Relaxed structures: Cd2In3AlO8

In Cd2In3AlO8, every Cd atom was replaced by Mg or Zn. Each began in the structure of Cd2In3AlO8, and the atoms and the lattice relaxed within its symmetry.

Cd2In3AlO8 (R-3m), relaxed in r2SCAN:
{"group": "R-3m", "cell": {"a": 6.423, "c": 15.27}, "sites": [["Al", "3b", 0, 0, 0.5], ["Cd", "6c", 0, 0, 0.122], ["In", "9e", 0, 0.5, 0], ["O", "6c", 0, 0, 0.2629], ["O", "18h", 0.052, 0.526, 0.2456]]}

Mg2In3AlO8 (R-3m), relaxed in r2SCAN:
{"group": "R-3m", "cell": {"a": 6.216, "c": 15.014}, "sites": [["Al", "3b", 0, 0, 0.5], ["In", "9e", 0, 0.5, 0], ["Mg", "6c", 0, 0, 0.1266], ["O", "6c", 0, 0, 0.2564], ["O", "18h", 0.0336, 0.5168, 0.2437]]}

Mg2In3AlO8 (R-3m), relaxed in r2SCAN+rVV10:
{"group": "R-3m", "cell": {"a": 6.201, "c": 14.979}, "sites": [["Al", "3b", 0, 0, 0.5], ["In", "9e", 0, 0.5, 0], ["Mg", "6c", 0, 0, 0.1264], ["O", "6c", 0, 0, 0.2562], ["O", "18h", 0.0333, 0.5166, 0.2436]]}

Zn2In3AlO8 (R-3m), relaxed in r2SCAN:
{"group": "R-3m", "cell": {"a": 6.201, "c": 14.993}, "sites": [["Al", "3b", 0, 0, 0.5], ["In", "9e", 0, 0.5, 0], ["O", "6c", 0, 0, 0.256], ["O", "18h", 0.0343, 0.5171, 0.2437], ["Zn", "6c", 0, 0, 0.1258]]}

Zn2In3AlO8 (R-3m), relaxed in r2SCAN+rVV10:
{"group": "R-3m", "cell": {"a": 6.183, "c": 14.953}, "sites": [["Al", "3b", 0, 0, 0.5], ["In", "9e", 0, 0.5, 0], ["O", "6c", 0, 0, 0.2558], ["O", "18h", 0.0339, 0.5169, 0.2436], ["Zn", "6c", 0, 0, 0.1255]]}

Mg2In3AlO8 (R-3m), held on the lattice of Cd2In3AlO8, relaxed in r2SCAN:
{"group": "R-3m", "cell": {"a": 6.423, "c": 15.27}, "sites": [["Al", "3b", 0, 0, 0.5], ["In", "9e", 0, 0.5, 0], ["Mg", "6c", 0, 0, 0.1276], ["O", "6c", 0, 0, 0.258], ["O", "18h", 0.0382, 0.5191, 0.2446]]}

Mg2In3AlO8 (R-3m), held on the lattice of Cd2In3AlO8, relaxed in PBEsol:
{"group": "R-3m", "cell": {"a": 6.415, "c": 15.277}, "sites": [["Al", "3b", 0, 0, 0.5], ["In", "9e", 0, 0.5, 0], ["Mg", "6c", 0, 0, 0.1273], ["O", "6c", 0, 0, 0.2579], ["O", "18h", 0.0376, 0.5188, 0.2445]]}

Mg2In3AlO8 (R-3m), held on the lattice of Cd2In3AlO8, relaxed in r2SCAN+rVV10:
{"group": "R-3m", "cell": {"a": 6.405, "c": 15.214}, "sites": [["Al", "3b", 0, 0, 0.5], ["In", "9e", 0, 0.5, 0], ["Mg", "6c", 0, 0, 0.1273], ["O", "6c", 0, 0, 0.2578], ["O", "18h", 0.0377, 0.5188, 0.2445]]}
